Relaxed structures: Ta2SnO6

Films of Ta2SnO6 were cut with (010) or (110) faces. Each has the bulk's composition, and bare surfaces. Indices refer to the conventional cell of the ordered crystal (C2/m). The in-plane lattice was held at the bulk's, and all atoms relaxed.

Ta2SnO6 (C2/m), relaxed in r2SCAN+rVV10:
{"group": "C2/m", "cell": {"a": 9.943, "b": 3.839, "c": 7.418, "beta": 114.73}, "sites": [["O", "4i", 0.0112, 0, 0.6771], ["O", "4i", 0.1732, 0.5, 0.131], ["O", "4i", 0.1997, 0.5, 0.5643], ["Sn", "2a", 0, 0, 0], ["Ta", "4i", 0.1767, 0, 0.6201]]}

The (010) surface of Ta2SnO6 (C2/m), 7.7 Å film, relaxed in HSE06:
36
Lattice="9.6343 -0.0428 0 -2.5189 7.0917 0 0 0 18.7608" pbc="T T F"
O 1.634 0.223 6.416
O 4.343 1.113 6.449
O 6.743 2.297 6.438
O 0.373 4.751 6.438
O 2.772 5.936 6.449
O 5.481 6.825 6.416
Sn 3.558 3.524 6.59
Ta 6.337 0.418 6.742
Ta 0.779 6.631 6.742
Sn 0 0 7.806
O -0.713 2.405 8.145
O 2.012 3.303 8.063
O 5.103 3.746 8.063
O 7.828 4.644 8.145
Ta 6.819 3.097 8.166
Ta 0.296 3.952 8.166
O 6.411 0.803 8.579
O 0.705 6.246 8.579
O 6.781 2.679 10.182
O 0.334 4.37 10.182
Ta 6.373 0.385 10.594
O 4.271 1.12 10.615
O 2.845 5.929 10.615
Ta 0.743 6.664 10.594
O 1.546 0.222 10.697
O 5.57 6.827 10.697
Sn 3.558 3.524 10.955
Ta 6.855 3.063 12.019
Ta 0.26 3.985 12.019
Sn 0 0 12.17
O 6.449 1.184 12.323
O -0.786 2.411 12.312
O 1.923 3.301 12.345
O 5.192 3.748 12.345
O 7.901 4.638 12.312
O 0.666 5.865 12.323

The (010) surface of Ta2SnO6 (C2/m), 7.7 Å film, relaxed in PBEsol:
36
Lattice="9.5803 -0.0002 0 -2.4739 7.0285 0 0 0 18.7608" pbc="T T F"
O 1.607 0.262 6.44
O 4.319 1.141 6.428
O 6.714 2.322 6.425
O 0.392 4.707 6.425
O 2.787 5.887 6.428
O 5.499 6.766 6.44
Sn 3.553 3.514 6.586
Ta 6.307 0.439 6.744
Ta 0.799 6.59 6.744
Sn 0 0 7.871
O -0.699 2.364 8.149
O 2.03 3.264 8.087
O 5.077 3.765 8.087
O 7.805 4.665 8.149
Ta 6.797 3.102 8.165
Ta 0.31 3.927 8.165
O 6.371 0.831 8.581
O 0.735 6.198 8.581
O 6.763 2.683 10.179
O 0.344 4.345 10.179
Ta 6.337 0.412 10.596
O 4.252 1.15 10.611
O 2.855 5.878 10.611
Ta 0.77 6.616 10.596
O 1.523 0.251 10.674
O 5.583 6.778 10.674
Sn 3.553 3.514 10.89
Ta 6.826 3.075 12.017
Ta 0.28 3.953 12.017
Sn 0 0 12.174
O 6.42 1.192 12.336
O -0.766 2.373 12.333
O 1.946 3.252 12.321
O 5.16 3.776 12.321
O 7.872 4.656 12.333
O 0.687 5.836 12.336

The (010) surface of Ta2SnO6 (C2/m), 7.7 Å film, relaxed in r2SCAN:
36
Lattice="9.6362 -0.0324 0 -2.512 7.0404 0 0 0 18.7608" pbc="T T F"
O 6.756 2.28 6.427
O 0.368 4.728 6.427
O 1.613 0.263 6.462
O 4.347 1.127 6.461
O 2.777 5.881 6.461
O 5.511 6.745 6.462
Sn 3.562 3.504 6.551
Ta 6.354 0.399 6.755
Ta 0.77 6.609 6.755
Sn 0 0 7.871
O 2.026 3.261 8.035
O 5.098 3.747 8.035
O -0.71 2.372 8.132
O 7.834 4.636 8.132
Ta 6.815 3.092 8.153
Ta 0.309 3.916 8.153
O 6.411 0.793 8.591
O 0.713 6.215 8.591
O 6.788 2.678 10.17
O 0.337 4.33 10.17
Ta 6.383 0.38 10.608
O 4.272 1.132 10.629
O 2.852 5.876 10.629
Ta 0.741 6.628 10.608
O 1.536 0.243 10.726
O 5.588 6.765 10.726
Sn 3.562 3.504 10.89
Ta 6.844 3.073 12.006
Ta 0.28 3.935 12.006
Sn 0 0 12.21
O 6.442 1.192 12.334
O -0.785 2.377 12.3
O 1.949 3.241 12.299
O 5.175 3.767 12.299
O 7.909 4.632 12.3
O 0.682 5.816 12.334

The (010) surface of Ta2SnO6 (C2/m), 7.7 Å film, relaxed in r2SCAN+rVV10:
36
Lattice="9.6006 -0.0263 0 -2.4985 6.9841 0 0 0 18.7608" pbc="T T F"
O 6.741 2.272 6.426
O 0.362 4.685 6.426
O 1.594 0.285 6.485
O 4.334 1.132 6.467
Sn 3.551 3.479 6.544
O 2.768 5.825 6.467
O 5.508 6.672 6.485
Ta 6.34 0.392 6.756
Ta 0.762 6.566 6.756
Sn 0 0 7.915
O 2.027 3.222 8.038
O 5.075 3.736 8.038
O -0.712 2.342 8.146
O 7.814 4.616 8.146
Ta 6.789 3.073 8.157
Ta 0.313 3.885 8.157
O 6.387 0.794 8.59
O 0.715 6.164 8.59
O 6.764 2.659 10.171
O 0.338 4.299 10.171
Ta 6.362 0.379 10.604
O 4.263 1.137 10.615
O 2.839 5.821 10.615
Ta 0.74 6.578 10.604
O 1.524 0.257 10.722
O 5.578 6.701 10.722
Sn 3.551 3.479 10.845
Ta 6.811 3.06 12.005
Ta 0.291 3.897 12.005
Sn 0 0 12.217
O 6.411 1.18 12.335
O -0.783 2.347 12.294
O 1.957 3.194 12.276
O 5.145 3.764 12.276
O 7.885 4.611 12.294
O 0.691 5.777 12.335

The (110) surface of Ta2SnO6 (C2/m), 10.6 Å film, relaxed in HSE06:
27
Lattice="5.3651 0.0034 0 -2.3813 6.9055 0 0 0 22.3941" pbc="T T F"
O 4.104 1.197 5.883
O 0.3 3.543 6.686
Ta 4.082 2.422 7.105
O 2.972 4.069 7.229
Sn -0.656 6.613 7.798
O 2.488 1.746 8.063
Ta 1.414 3.592 8.163
O -0.133 2.177 8.721
O 0.819 5.279 8.795
O -1.429 6.897 9.861
O 1.741 3.049 10.223
Ta 0.238 1.556 10.584
O 3.93 1.033 11.191
O -0.792 3.453 11.203
Sn 0.378 5.696 11.197
Ta 2.899 2.93 11.81
O 1.396 1.437 12.171
O 2.185 4.495 12.533
O -0.063 6.113 13.599
O 3.271 2.31 13.673
Ta 1.724 0.894 14.231
O 0.65 2.74 14.331
Sn 1.412 4.779 14.596
O 0.166 0.418 15.165
Ta 4.421 2.068 15.289
O 2.838 0.944 15.708
O -0.967 3.289 16.511

The (110) surface of Ta2SnO6 (C2/m), 10.6 Å film, relaxed in PBEsol:
27
Lattice="5.3537 -0.0005 0 -2.3814 6.8332 0 0 0 22.3941" pbc="T T F"
O 4.094 1.146 5.893
O 0.299 3.525 6.677
Ta 4.08 2.388 7.116
O 2.976 4.047 7.212
Sn -0.675 6.517 7.807
O 2.487 1.725 8.085
Ta 1.42 3.554 8.159
O -0.121 2.131 8.716
O 0.833 5.245 8.806
O -1.445 6.78 9.875
O 1.734 3.029 10.223
Ta 0.235 1.532 10.592
O 3.905 1.009 11.204
O -0.778 3.427 11.19
Sn 0.373 5.635 11.197
Ta 2.892 2.904 11.802
O 1.393 1.407 12.171
O 2.191 4.49 12.519
O -0.087 6.024 13.588
O 3.249 2.305 13.678
Ta 1.707 0.881 14.235
O 0.641 2.711 14.309
Sn 1.421 4.752 14.587
O 0.151 0.389 15.182
Ta 4.401 2.047 15.278
O 2.829 0.91 15.717
O -0.967 3.29 16.501

The (110) surface of Ta2SnO6 (C2/m), 10.6 Å film, relaxed in r2SCAN:
27
Lattice="5.3542 -0.0144 0 -2.3994 6.8807 0 0 0 22.3941" pbc="T T F"
O 4.071 1.135 5.895
O 0.297 3.511 6.674
Ta 4.065 2.376 7.11
O 2.968 4.04 7.226
Sn -0.694 6.57 7.793
O 2.472 1.716 8.082
Ta 1.404 3.575 8.162
O -0.142 2.153 8.723
O 0.8 5.268 8.784
O -1.465 6.835 9.861
O 1.73 3.043 10.224
Ta 0.231 1.53 10.585
O 3.904 1.006 11.192
O -0.788 3.449 11.202
Sn 0.358 5.668 11.197
Ta 2.885 2.925 11.809
O 1.386 1.411 12.17
O 2.182 4.501 12.533
O -0.083 6.068 13.61
O 3.258 2.302 13.671
Ta 1.712 0.88 14.233
O 0.645 2.739 14.312
Sn 1.41 4.765 14.601
O 0.148 0.415 15.168
Ta 4.406 2.064 15.284
O 2.819 0.943 15.721
O -0.954 3.32 16.499

The (110) surface of Ta2SnO6 (C2/m), 10.6 Å film, relaxed in r2SCAN+rVV10:
27
Lattice="5.3288 -0.0252 0 -2.402 6.8409 0 0 0 22.3941" pbc="T T F"
O 4.037 1.067 5.93
O 0.296 3.475 6.672
Ta 4.04 2.334 7.12
O 2.961 4.013 7.237
Sn -0.723 6.514 7.789
O 2.448 1.695 8.102
Ta 1.395 3.553 8.168
O -0.15 2.135 8.731
O 0.783 5.245 8.782
O -1.493 6.768 9.863
O 1.716 3.029 10.226
Ta 0.224 1.509 10.587
O 3.87 0.988 11.198
O -0.777 3.431 11.196
Sn 0.345 5.63 11.197
Ta 2.869 2.91 11.807
O 1.377 1.39 12.168
O 2.184 4.492 12.531
O -0.092 6.015 13.612
O 3.243 2.284 13.663
Ta 1.698 0.866 14.226
O 0.644 2.724 14.292
Sn 1.413 4.746 14.605
O 0.131 0.406 15.157
Ta 4.381 2.06 15.274
O 2.796 0.945 15.722
O -0.945 3.353 16.464
